Computed properties of Cd5Pb3S7Te (Cm)

Cd5Pb3S7Te was built from Cd5Zn3S7Te (Cm; itself made from CdS by substitution) by replacing Zn by Mg, then replacing Mg by Pb.

Method
VASP relaxed the cell in HSE06, with PBE PAW potentials (S, Cd, Te_GW, Pb_d), a 450 eV cutoff, Gaussian smearing of 0.02 eV, 25% exact exchange screened at 0.2 1/Å, and energies, forces and stresses corrected to twice the k-points along each axis by r2SCAN's change. That geometry also served for G0W0@r2SCAN (VASP).

Computing times, on virtual CPUs of a shared Intel Xeon server
Method | k-points | One run
HSE06 (VASP) | 2×2×2 | not given
r2SCAN (VASP) | 4×4×4 | not given
GLLB-SC (GPAW) | 4×4×4 | 6.5 min on 2 CPUs
M11 (VASP) | 2×2×2 | not given
G0W0@r2SCAN (VASP) | 2×2×2 | not given
One run is the wall time to compute the 16-atom cell from scratch, at fixed geometry with those k-points, plus any analysis of its bands, orbitals and charges, which differs between methods. Semilocal runs correct the energies, forces and stresses of HSE06 (VASP) for a coarse k-mesh, and a single run's time leaves them out.

The G0W0@r2SCAN gap is rough, as its basis and k-mesh aren't fully converged. Spin-orbit coupling is left out of the properties listed below, though the crystal holds Pb and Te. The formation energy's elemental references include the S8 molecule. Optical values are for the mean permittivity over polarisations, from direct transitions, broadened by 0.1 eV or more, and lack excitons, local fields and phonons. They have a k-mesh of their own, which can leave them a few per cent off. For G0W0@r2SCAN they come from the transitions of r2SCAN, all moved by the difference between the direct gaps, which can jump by a few tenths of an eV where that gap changes its k-point or its bands. For HSE06 they come from its own bands, often on a coarser mesh. The onset of absorption is not the band gap. In tests on known crystals, it was typically 23% too low in PBEsol and 8% too low in r2SCAN, but 9% too high with the hybrid HSE06. The HSE06 k-mesh is coarse, which can put its gap about 0.1 eV off.

Structure
The crystal is monoclinic, Cm (No. 8), with a = 14.190 Å, b = 8.696 Å, c = 7.516 Å, β = 94.0°. Its sites are S 4b (0.4325, 0.254, 0.833), 2a (0.3217, 0, 0.398), 2a (0.8068, 0, 0.414), 4b (0.0601, 0.234, 0.341), 2a (0.6826, 0, 0.927); Pb 2a (0.3793, 0, 0.022), 2a (0.8698, 0, 0.036), 2a (0.6324, 0, 0.531); Cd 4b (0.3998, 0.255, 0.495), 2a (0.1508, 0, 0.469), 4b (0.0957, 0.257, 0.010); Te 2a (0.1805, 0, 0.859).

Properties
Band gap (eV): HSE06 gives 2.47, G0W0@r2SCAN gives 2.69
Formation energy (eV/atom): HSE06 gives −0.556
Volume per atom (Å³): HSE06 gives 28.91
Onset of strong absorption (10 per μm), in eV: HSE06 gives 2.98, G0W0@r2SCAN gives 3.18

In HSE06 the gap is indirect; the valence edge is mainly S p. M11 typically makes a semiconductor's gap 4.2 eV too wide. The hybrid M11 in the program VASP disagrees on the band gap, giving 6.80 eV. SG4 typically makes a semiconductor's gap 1.2 eV too narrow. SG4 in the program VASP disagrees on the band gap, giving 1.57 eV.

Stability
At 0 K, the machine-learned potential MACE-MPA-0 finds no imaginary vibration at the zone centre.